Relaxed structures: Hg4SeTe3

In Hg4SeTe3, one Se atom in 4 was replaced by P, Sb or I. All runs used one cell of 32 atoms, in which the atoms and the lattice relaxed.

Hg4SeTe3 (P-4m2), relaxed in r2SCAN (VASP):
{"group": "P-4m2", "cell": {"a": 4.628, "c": 12.747}, "sites": [["Hg", "2g", 0, 0.5, 0.3704], ["Hg", "2g", 0, 0.5, 0.8872], ["Se", "1b", 0.5, 0.5, 0], ["Te", "1c", 0.5, 0.5, 0.5], ["Te", "2e", 0, 0, 0.2412]]}

Hg4SeTe3 (P-4m2), relaxed in PBEsol (GPAW):
{"group": "P-4m2", "cell": {"a": 4.591, "c": 12.594}, "sites": [["Hg", "2g", 0, 0.5, 0.3706], ["Hg", "2g", 0, 0.5, 0.8867], ["Se", "1b", 0.5, 0.5, 0], ["Te", "1c", 0.5, 0.5, 0.5], ["Te", "2e", 0, 0, 0.2415]]}

P substituting for Se in Hg4SeTe3 (P-4m2), 1 in 4, relaxed in r2SCAN (VASP):
{"group": "I-4m2", "cell": {"a": 9.142, "c": 25.802}, "sites": [["Hg", "8i", 0, 0.2272, 0.0529], ["Hg", "8i", 0, 0.2471, 0.3141], ["Hg", "8i", 0, 0.2532, 0.8169], ["Hg", "8i", 0, 0.2567, 0.5545], ["P", "2a", 0, 0, 0], ["Se", "2b", 0, 0, 0.5], ["Se", "4f", 0, 0.5, 0.0043], ["Te", "2c", 0, 0.5, 0.25], ["Te", "2d", 0, 0.5, 0.75], ["Te", "4e", 0, 0, 0.248], ["Te", "16j", 0.2477, 0.2505, 0.3799]]}

P substituting for Se in Hg4SeTe3 (P-4m2), 1 in 4, relaxed in PBEsol (GPAW):
{"group": "I-4m2", "cell": {"a": 9.066, "c": 25.509}, "sites": [["Hg", "8i", 0, 0.2296, 0.0532], ["Hg", "8i", 0, 0.2476, 0.3142], ["Hg", "8i", 0, 0.2526, 0.8165], ["Hg", "8i", 0, 0.2557, 0.5551], ["P", "2a", 0, 0, 0], ["Se", "2b", 0, 0, 0.5], ["Se", "4f", 0, 0.5, 0.0039], ["Te", "2c", 0, 0.5, 0.25], ["Te", "2d", 0, 0.5, 0.75], ["Te", "4e", 0, 0, 0.2483], ["Te", "16j", 0.248, 0.2509, 0.3797]]}

Sb substituting for Se in Hg4SeTe3 (P-4m2), 1 in 4, spin-polarized, relaxed in r2SCAN (VASP):
{"group": "I-4m2", "cell": {"a": 9.213, "c": 25.919}, "sites": [["Hg", "8i", 0, 0.2433, 0.3113], ["Hg", "8i", 0, 0.2478, 0.058], ["Hg", "8i", 0, 0.2526, 0.5556], ["Hg", "8i", 0, 0.2559, 0.8175], ["Sb", "2a", 0, 0, 0], ["Se", "2b", 0, 0, 0.5], ["Se", "4f", 0, 0.5, 0.0016], ["Te", "2c", 0, 0.5, 0.25], ["Te", "2d", 0, 0.5, 0.75], ["Te", "4e", 0, 0, 0.2451], ["Te", "16j", 0.2444, 0.2469, 0.378]]}

Sb substituting for Se in Hg4SeTe3 (P-4m2), 1 in 4, spin-polarized, relaxed in PBEsol (GPAW):
{"group": "I-4m2", "cell": {"a": 9.136, "c": 25.617}, "sites": [["Hg", "8i", 0, 0.2442, 0.3116], ["Hg", "8i", 0, 0.2495, 0.0583], ["Hg", "8i", 0, 0.2521, 0.556], ["Hg", "8i", 0, 0.2549, 0.8169], ["Sb", "2a", 0, 0, 0], ["Se", "2b", 0, 0, 0.5], ["Se", "4f", 0, 0.5, 0.0014], ["Te", "2c", 0, 0.5, 0.25], ["Te", "2d", 0, 0.5, 0.75], ["Te", "4e", 0, 0, 0.2456], ["Te", "16j", 0.2449, 0.2473, 0.3779]]}

I substituting for Se in Hg4SeTe3 (P-4m2), 1 in 4, relaxed in r2SCAN (VASP):
{"group": "I-4m2", "cell": {"a": 9.341, "c": 25.705}, "sites": [["Hg", "8i", 0, 0.2463, 0.5545], ["Hg", "8i", 0, 0.2472, 0.8128], ["Hg", "8i", 0, 0.2506, 0.3142], ["Hg", "8i", 0, 0.2857, 0.0678], ["I", "2a", 0, 0, 0], ["Se", "2b", 0, 0, 0.5], ["Se", "4f", 0, 0.5, 0.5012], ["Te", "2c", 0, 0.5, 0.25], ["Te", "2d", 0, 0.5, 0.75], ["Te", "4e", 0, 0, 0.2508], ["Te", "16j", 0.2443, 0.2514, 0.6223]]}

I substituting for Se in Hg4SeTe3 (P-4m2), 1 in 4, relaxed in PBEsol (GPAW):
{"group": "I-4m2", "cell": {"a": 9.256, "c": 25.395}, "sites": [["Hg", "8i", 0, 0.2456, 0.5556], ["Hg", "8i", 0, 0.2478, 0.813], ["Hg", "8i", 0, 0.2504, 0.314], ["Hg", "8i", 0, 0.2829, 0.0661], ["I", "2a", 0, 0, 0], ["Se", "2b", 0, 0, 0.5], ["Se", "4f", 0, 0.5, 0.5023], ["Te", "2c", 0, 0.5, 0.25], ["Te", "2d", 0, 0.5, 0.75], ["Te", "4e", 0, 0, 0.2506], ["Te", "16j", 0.2453, 0.251, 0.6224]]}
